Tetragonal YLu3Cu4C4 from first principles

This crystal was derived from YCoC (P42/mmc) by replacing Co by Cu, then replacing 75% of the Y by Lu in an ordered pattern.

How was it computed?
Structure relaxed by r2SCAN in our DFT code. Relaxed separately: PBEsol (GPAW), the machine-learned potential PET-OMat-S and the hybrid HSE06 (our DFT code).

Computing times, on virtual CPUs of a shared AMD EPYC server
Method | k-points | One run
r2SCAN (our DFT code) | 6×6×6 | 1.9 min on 1 CPU
r2SCAN (GPAW) | 6×6×6 | not given
PBEsol (GPAW) | 6×6×6 | not given
r2SCAN+SOC (our DFT code) | 6×6×6 | 2.5 min on 2 CPUs
HSE06 (our DFT code) | 6×6×6 | 4.9 min on 8 CPUs
PET-OMat-S | n/a | under 1 s on 1 CPU
One run is the wall time to compute the 12-atom cell from scratch, at fixed geometry with those k-points, plus any analysis of its bands, orbitals and charges, which differs between methods.

The formation energy's elemental references include diamond-cubic C.

Where are the atoms?
The crystal is tetragonal (I-42m). Its primitive cell in extended XYZ format, in Å:
12
Lattice="-3.7144 3.7144 0 -3.7144 -3.7144 0 3.7144 0 6.5339" pbc="T T T"
C -3.714 -1.828 0.024
C -3.714 1.828 0.024
C 1.828 0 3.243
C -1.828 0 3.243
Cu -1.857 -1.857 0.05
Cu -1.857 1.857 0.05
Cu -1.857 -1.857 3.217
Cu -1.857 1.857 3.217
Lu 0 0 1.636
Lu -3.714 0 1.631
Lu 0 0 4.9
Y -3.714 0 4.9

Y has 4 C at 2.51 Å; Lu has 4 C at 2.43 to 2.48 Å.

What does the calculation predict?
Property | r2SCAN | PBEsol | PET-OMat-S | HSE06
Formation energy (eV/atom) | −0.324 | −0.192 | −0.238 | −0.226
Volume per atom (Å³) | 15.02 | 14.76 | 15.25 | 15.33
Bulk modulus (GPa) | n/a | n/a | 122 | n/a

It has no band gap in r2SCAN.

What is known of its stability?
At 0 K, PET-OMat-S finds no imaginary vibration in a supercell of 48 atoms.